Crystal record: SrPb4Se2S3 (Immm)

This crystal was derived from SrPb4Se5 (Immm) by replacing 60% of the Se by S in an ordered pattern.

The geometry is from HSE06 (VASP, 450 eV cutoff) under symmetry constraints. Values from r2SCAN (VASP) and the machine-learned potential PET-OMat-S follow a separate relaxation.

Computing times, on virtual CPUs of a shared AMD EPYC server
Method | k-points | One run
HSE06 (VASP) | 3×3×3 | 6.2 min on 16 CPUs
r2SCAN (VASP) | 6×6×6 | 3.5 min on 6 CPUs
mBJ (VASP) | 6×6×6 | 25 min on 2 CPUs
PET-OMat-S | n/a | under 1 s on 1 CPU
One run is the wall time to compute the 10-atom cell from scratch, at fixed geometry with those k-points, plus any analysis of its bands, orbitals and charges, which differs between methods. Semilocal runs correct the energies, forces and stresses of HSE06 (VASP) for a coarse k-mesh, and a single run's time leaves them out.

Spin-orbit coupling is left out of the properties listed below, though the crystal holds Pb. The formation energy's elemental references include the S8 molecule. The HSE06 k-mesh is coarse, which can put its gap about 0.1 eV off.

The crystal is orthorhombic (Immm). Its primitive cell in POSCAR format:
SrPb4Se2S3
1.0
-4.2939 0 0
0 6.06 0
2.1469 -3.03 -10.7417
S Se Sr Pb
3 2 1 4
Direct
0 0.5 0
0.1983 0.6983 0.3965
0.8017 0.3017 0.6035
0.3972 0.8972 0.7944
0.6028 0.1028 0.2056
0 0 0
0.7945 0.7945 0.589
0.2055 0.2055 0.411
0.5995 0.5995 0.199
0.4005 0.4005 0.801

Sr has 2 S at 3.03 and 4 Se at 3.08 Å; Pb has 4 S at 2.98 to 3.03 and 2 Se at 3.03 to 3.08 Å.

At 0 K, PET-OMat-S finds almost no stiffness against one strain. Its HSE06 energy of mixing from SrPb4Se5 and SrPb4S5 in the Immm structure is +16 meV/atom.

Method | Band gap (eV) | Formation energy (eV/atom) | Volume per atom (Å³) | Harmonic-mean hole mass (m_e)
HSE06 | 1.43 | −0.903 | 27.95 | n/a
r2SCAN | 1.25 | −1.013 | 28.08 | 0.20
PET-OMat-S | n/a | −0.855 | 28.52 | n/a

PBEsol in the program GPAW disagrees on the band gap, giving 0.74 eV.